Relaxed structures from a DFT study of Mg on Si's site in SiO2 (P3221)

They can include metastable forms and reference structures, such as a clean host or a free molecule. Learned potentials proposed many of the starting structures, and made any amorphous part.

A periodic cell (MgO48Si23, charge +3, net moment 1 μB), relaxed in DD-RSH-CAM:
72
Lattice="-4.9196 -8.521 0 -9.8392 0 0 0 0 -10.8317" pbc="T T T"
Si -8.598 -6.152 -10.82
O -9.747 -2.084 -10.353
O -12.255 -5.87 -10.138
O -7.284 -5.844 -10.018
O -7.306 -2.863 -10.012
O -4.957 -1.828 -10.007
O -9.768 -6.672 -9.883
Si -8.806 -3.277 -9.934
O -4.832 -6.721 -9.842
O -2.398 -2.365 -9.743
Si -11.159 -6.392 -9.168
Si -6.15 -6.413 -9.032
Si -3.791 -2.236 -9.02
O -11.44 -7.954 -8.628
O -9.19 -3.928 -8.562
O -6.709 -7.769 -8.399
O -4.098 -3.542 -8.202
O -5.924 -5.364 -7.867
O -3.714 -0.979 -7.939
O -10.979 -5.569 -7.827
Si -10.006 -4.405 -7.27
Si -2.553 -0.021 -7.274
Mg -10.192 -8.463 -7.194
Si -4.962 -4.34 -7.129
O -10.839 -3.243 -6.598
O -8.556 -7.576 -6.496
O -12.751 -7.498 -6.423
O -5.871 -3.28 -6.338
O -1.588 -0.76 -6.295
O -3.946 -5.122 -6.179
O -9.013 -5.049 -6.206
O -7.883 -0.3 -6.06
O -6.551 -0.708 -5.976
Si -10.992 -2.088 -5.503
Si -8.524 -6.325 -5.406
Si -13.27 -6.335 -5.304
Si -6.117 -2.175 -5.235
O -7.045 -6.176 -4.891
O -9.627 -1.869 -4.741
O -4.725 -1.676 -4.684
O -11.993 -5.94 -4.45
O -4.595 -6.886 -4.39
O -2.26 -2.399 -4.42
O -9.548 -6.739 -4.266
O -7.213 -2.562 -4.198
Si -5.995 -6.501 -3.72
Si -8.632 -2.202 -3.558
Si -3.595 -2.108 -3.62
Si -10.904 -6.535 -3.444
O -4.011 -3.482 -2.955
O -6.496 -7.755 -2.896
O -11.408 -7.906 -2.832
O -5.895 -5.233 -2.769
O -9.122 -3.5 -2.762
O -8.497 -1.005 -2.535
O -3.486 -0.93 -2.549
O -10.661 -5.518 -2.221
Si -5.036 -4.169 -1.959
Si -12.471 -8.491 -1.786
Si -7.5 -8.355 -1.836
Si -10.111 -4.136 -1.727
O -5.96 -3.026 -1.345
O -13.358 -7.316 -1.19
O -8.368 -7.133 -1.201
O -11.237 -3.153 -1.212
O -4.272 -4.867 -0.753
O -1.77 -0.565 -0.665
O -6.782 -0.69 -0.586
O -9.126 -4.531 -0.339
Si -3.779 -6.212 -0.087
Si -6.233 -2.093 -0.095
Si -1.403 -1.993 -0.093

A periodic cell (MgO48Si23, charge +1, net moment 3 μB), relaxed in DD-RSH-CAM:
72
Lattice="-4.9196 -8.521 0 -9.8392 0 0 0 0 -10.8317" pbc="T T T"
Si -13.428 -6.263 -10.813
Si -6.102 -1.987 -10.83
O -9.606 -1.938 -10.251
O -11.978 -6.001 -10.234
O -7.055 -5.995 -10.145
O -4.715 -1.698 -10.119
O -2.258 -2.499 -9.786
O -9.506 -6.66 -9.722
O -7.138 -2.537 -9.722
O -4.592 -6.683 -9.633
Si -8.616 -2.527 -9.186
Si -10.976 -6.568 -9.108
Si -3.634 -2.176 -9.056
Si -6.035 -6.433 -9.002
O -11.446 -7.944 -8.574
O -9.037 -3.828 -8.416
O -6.497 -7.782 -8.293
O -4.134 -3.506 -8.334
O -8.802 -1.394 -7.959
O -3.434 -1.053 -7.954
O -10.948 -5.477 -7.907
O -5.933 -5.296 -7.873
Mg -12.571 -8.502 -7.308
Si -7.422 -8.519 -7.224
Si -9.999 -4.4 -7.25
Si -5.057 -4.149 -7.227
O -10.848 -3.227 -6.582
O -6.007 -3.043 -6.552
O -8.346 -7.476 -6.468
O -13.693 -7.162 -6.469
O -1.58 -0.737 -6.152
O -9.06 -5.011 -6.121
O -4.132 -4.701 -6.028
O -6.559 -0.614 -5.807
Si -10.952 -2.091 -5.466
Si -8.562 -6.331 -5.392
Si -3.701 -6.007 -5.262
Si -6.007 -2.102 -5.28
O -9.512 -1.824 -4.819
O -12.069 -5.981 -4.717
O -4.573 -1.868 -4.704
O -7.195 -5.993 -4.644
O -9.65 -6.827 -4.338
O -2.121 -2.528 -4.304
O -4.704 -6.59 -4.21
O -7.102 -2.462 -4.216
Si -11.026 -6.522 -3.61
Si -3.514 -2.285 -3.574
Si -8.568 -2.236 -3.599
Si -6.147 -6.421 -3.531
O -11.593 -7.841 -2.936
O -6.547 -7.814 -2.9
O -9.045 -3.59 -2.939
O -4.05 -3.622 -2.895
O -10.837 -5.408 -2.501
O -8.505 -1.072 -2.521
O -3.428 -1.112 -2.505
O -6.009 -5.285 -2.433
Si -12.5 -8.507 -1.8
Si -7.463 -8.509 -1.797
Si -9.947 -4.285 -1.822
Si -5.015 -4.233 -1.767
O -10.941 -3.213 -1.19
O -13.407 -7.414 -1.09
O -8.364 -7.401 -1.105
O -5.909 -3.099 -1.115
O -8.979 -4.9 -0.714
O -4.118 -4.923 -0.658
O -6.665 -0.685 -0.704
O -1.619 -0.689 -0.707
Si -1.219 -2.086 -0.079
Si -8.475 -6.244 -0.006
